Relaxed structures: Y3InGa3AlN8

A uniaxial stress strained Y3InGa3AlN8 along [001]. Positive strain is tensile. Indices refer to the conventional cell of the ordered crystal (Pm). The atoms and the rest of the lattice relaxed, so that the only stress is the imposed one.

Y3InGa3AlN8 (Pm), +1% uniaxial strain along [001], relaxed in PBE (VASP):
{"group": "Pm", "cell": {"a": 5.997, "b": 3.472, "c": 11.19, "beta": 90.25}, "sites": [["Al", "1a", 0.3433, 0, 0.9918], ["Ga", "1a", 0.3315, 0, 0.5073], ["Ga", "1a", 0.6575, 0, 0.76], ["Ga", "1b", 0.8285, 0.5, 0.9893], ["In", "1a", 0.6674, 0, 0.2406], ["N", "1a", 0.3462, 0, 0.3295], ["N", "1a", 0.3613, 0, 0.8264], ["N", "1a", 0.6316, 0, 0.5836], ["N", "1a", 0.6613, 0, 0.0442], ["N", "1b", 0.1778, 0.5, 0.5555], ["N", "1b", 0.1801, 0.5, 0.0349], ["N", "1b", 0.8109, 0.5, 0.8116], ["N", "1b", 0.8328, 0.5, 0.3081], ["Y", "1b", 0.1787, 0.5, 0.7608], ["Y", "1b", 0.1794, 0.5, 0.2476], ["Y", "1b", 0.8116, 0.5, 0.5088]]}

Y3InGa3AlN8 (Pm), +2% uniaxial strain along [001], relaxed in PBE (VASP):
{"group": "Pm", "cell": {"a": 5.965, "b": 3.465, "c": 11.301, "beta": 90.3}, "sites": [["Al", "1a", 0.3423, 0, 0.9914], ["Ga", "1a", 0.3309, 0, 0.5072], ["Ga", "1a", 0.6578, 0, 0.7604], ["Ga", "1b", 0.8297, 0.5, 0.9893], ["In", "1a", 0.6683, 0, 0.2393], ["N", "1a", 0.347, 0, 0.3306], ["N", "1a", 0.36, 0, 0.8271], ["N", "1a", 0.6324, 0, 0.5849], ["N", "1a", 0.6612, 0, 0.0444], ["N", "1b", 0.1768, 0.5, 0.5555], ["N", "1b", 0.1798, 0.5, 0.0356], ["N", "1b", 0.811, 0.5, 0.8129], ["N", "1b", 0.8336, 0.5, 0.3078], ["Y", "1b", 0.1785, 0.5, 0.7593], ["Y", "1b", 0.1812, 0.5, 0.2471], ["Y", "1b", 0.8097, 0.5, 0.5072]]}

Y3InGa3AlN8 (Pm), +3% uniaxial strain along [001], relaxed in PBE (VASP):
{"group": "Pm", "cell": {"a": 5.935, "b": 3.458, "c": 11.412, "beta": 90.34}, "sites": [["Al", "1a", 0.3413, 0, 0.991], ["Ga", "1a", 0.3302, 0, 0.5071], ["Ga", "1a", 0.6579, 0, 0.7608], ["Ga", "1b", 0.8307, 0.5, 0.9893], ["In", "1a", 0.6693, 0, 0.2381], ["N", "1a", 0.3478, 0, 0.3316], ["N", "1a", 0.3585, 0, 0.8278], ["N", "1a", 0.6331, 0, 0.5861], ["N", "1a", 0.6612, 0, 0.0445], ["N", "1b", 0.1757, 0.5, 0.5555], ["N", "1b", 0.1797, 0.5, 0.0363], ["N", "1b", 0.8112, 0.5, 0.8141], ["N", "1b", 0.8344, 0.5, 0.3076], ["Y", "1b", 0.1782, 0.5, 0.7579], ["Y", "1b", 0.1829, 0.5, 0.2468], ["Y", "1b", 0.8079, 0.5, 0.5057]]}

Y3InGa3AlN8 (Pm), +3% uniaxial strain along [001], other dimensions held, relaxed in PBE (VASP):
{"group": "Pm", "cell": {"a": 6.03, "b": 3.479, "c": 11.412, "beta": 90.23}, "sites": [["Al", "1a", 0.3427, 0, 0.9908], ["Ga", "1a", 0.3324, 0, 0.5071], ["Ga", "1a", 0.6568, 0, 0.7598], ["Ga", "1b", 0.828, 0.5, 0.9887], ["In", "1a", 0.6672, 0, 0.24], ["N", "1a", 0.3454, 0, 0.3301], ["N", "1a", 0.3606, 0, 0.8269], ["N", "1a", 0.6338, 0, 0.5842], ["N", "1a", 0.66, 0, 0.0448], ["N", "1b", 0.1779, 0.5, 0.5566], ["N", "1b", 0.1802, 0.5, 0.0354], ["N", "1b", 0.8113, 0.5, 0.8128], ["N", "1b", 0.8335, 0.5, 0.3083], ["Y", "1b", 0.1782, 0.5, 0.76], ["Y", "1b", 0.1796, 0.5, 0.2469], ["Y", "1b", 0.8124, 0.5, 0.5074]]}
